Relaxed structures: FeCo2Ni

In FeCo2Ni, every Ni atom was replaced by Pd or Pt. Each began in the structure of FeCo2Ni, and the atoms and the lattice relaxed within its symmetry.

FeCo2Ni (P-6m2), spin-polarized, relaxed in PBEsol (VASP):
{"group": "P-6m2", "cell": {"a": 2.452, "c": 8.085}, "sites": [["Co", "2h", "1/3", "2/3", 0.2468], ["Fe", "1b", 0, 0, 0.5], ["Ni", "1a", 0, 0, 0]]}

FeCo2Pt (P-6m2), spin-polarized, relaxed in PBEsol (VASP):
{"group": "P-6m2", "cell": {"a": 2.618, "c": 8.142}, "sites": [["Co", "2h", "1/3", "2/3", 0.2656], ["Fe", "1b", 0, 0, 0.5], ["Pt", "1a", 0, 0, 0]]}

FeCo2Pt (P-6m2), held on the lattice of FeCo2Ni, spin-polarized, relaxed in PBEsol (VASP):
{"group": "P-6m2", "cell": {"a": 2.452, "c": 8.085}, "sites": [["Co", "2h", "1/3", "2/3", 0.2709], ["Fe", "1b", 0, 0, 0.5], ["Pt", "1a", 0, 0, 0]]}
